Crystal record: Co2NiPtSi8 (I4/mmm)

This crystal was modelled from CoNiSi4 (P4/mmm; itself made from CoSi2 by substitution) by replacing 50% of the Ni by Pt in an ordered pattern.

How was it computed?
Structure relaxed by PBEsol in the program VASP. Relaxed separately: the machine-learned potential PET-OMat-S.

Computing times, on virtual CPUs of a shared server
Method | k-points | One run
PBEsol (VASP) | 6×6×6 | 2.9 min on 1 CPU
SCAN (VASP) | 6×6×6 | 7.7 min on 2 CPUs
PET-OMat-S | n/a | under 1 s on 1 CPU
One run is the wall time to compute the 12-atom cell from scratch, at fixed geometry with those k-points, plus any analysis of its bands, orbitals and charges, which differs between methods.

The density of states is a broadened average over interpolated bands, and can be 20% or more from the value at the Fermi level itself. The orbitals' densities at the program's own Fermi level add up to more than the PBEsol density of states. Two such values in three are over 10% too low, and some by half. The properties listed below are for a state with no moment on Co or Ni.

Where are the atoms?
{"space_group": "I4/mmm (No. 139)", "abc_angstrom": [5.424, 5.424, 10.934], "angles": [90, 90, 90], "sites": [["Si", "16m", 0.2401, 0.2401, 0.1315], ["Co", "4d", 0, 0.5, 0.25], ["Pt", "2b", 0, 0, 0.5], ["Ni", "2a", 0, 0, 0]]}

What does the calculation predict?
Property | PBEsol | PET-OMat-S
Formation energy (eV/atom) | −0.547 | −0.442
Volume per atom (Å³) | 13.40 | 13.71
Bulk modulus (GPa) | n/a | 155
Density of states within 0.4 eV of E_F (states/eV per atom) | 0.23 | n/a

It has no band gap in PBEsol. With 8×8×8 k-points in place of 6×6×6, PBEsol gives a density of states within 0.4 eV of E_F of 0.21 states/eV per atom. The tight-binding model GFN1-xTB has no result, as it relaxes the crystal to another structure.

What is known of its stability?
At 0 K, PET-OMat-S finds no imaginary vibration in a supercell of 48 atoms. Its PBEsol energy of mixing from CoNiSi4 and CoPtSi4 in the P4/mmm structure is +11 meV/atom.